Ni5AgCu4Sn2 (Cm)

The starting structure is that of Ni3Sn (Fm-3m), with 1/3 of the Sn replaced by Ag and 4/9 of the Ni replaced by Cu in one ordered arrangement.

How was it computed?
Our DFT code relaxed the cell in r2SCAN, with our DFT code's soft PAW datasets, plane waves to 500 eV, Gaussian smearing of 0.1 eV. A copy was also relaxed with the hybrid HSE06 (our DFT code) and PBEsol (our DFT code).

Computing times, on virtual CPUs of a shared AMD EPYC server
Method | k-points | One run
r2SCAN (our DFT code) | 7×7×6 | 2.8 min on 2 CPUs
r2SCAN (VASP) | 7×7×6 | not given
PBEsol (our DFT code) | 7×7×6 | 3 min on 1 CPU
r2SCAN (our DFT code, second run) | 7×7×6 | 2.5 min on 1 CPU
HSE06 (our DFT code) | 7×7×6 | 3.5 min on 12 CPUs
One run is the wall time to compute the 12-atom cell from scratch, at fixed geometry with those k-points, plus any analysis of its bands, orbitals and charges, which differs between methods.

A machine-learned potential finds that this structure, once disturbed, distorts and gains at least 22 meV per atom. The properties listed below are for a state with no moment on Ni. HSE06 tends to make a metal's bands too wide and its moments too large, so a GGA is often nearer to measurement. The density of states is a broadened average over interpolated bands, and can be 20% or more from the value at the Fermi level itself.

What does the calculation predict?
Method | Formation energy (eV/atom) | Volume per atom (Å³) | Density of states within 0.4 eV of E_F (states/eV per atom)
r2SCAN | 0.034 | 12.91 | 0.51
HSE06 | −0.017 | 13.10 | 0.34
PBEsol | −0.028 | 12.75 | 0.54

It has no band gap in r2SCAN. It has none in HSE06 either.

What is known of its stability?
At 0 K, the machine-learned potential MACE-MPA-0 finds it unstable, with imaginary vibration at the zone centre (down to 34i cm⁻¹). In r2SCAN it is unstable against its elements.

Where are the atoms?
The crystal is monoclinic, Cm (No. 8), with a = 14.030 Å, b = 4.302 Å, c = 5.584 Å, β = 113.2°. Its sites are Ni 2a (0.5030, 0, 0.753), 2a (0.5012, 0, 0.251), 2a (0.8280, 0, 0.080), 2a (0.8297, 0, 0.577), 2a (0.1700, 0, 0.417); Cu 2a (0.9996, 0, 0.498), 2a (0.3385, 0, 0.840), 2a (0.6627, 0, 0.162), 2a (0.1660, 0, 0.923); Ag 2a (0.9971, 0, 0.999); Sn 2a (0.3391, 0, 0.342), 2a (0.6651, 0, 0.658).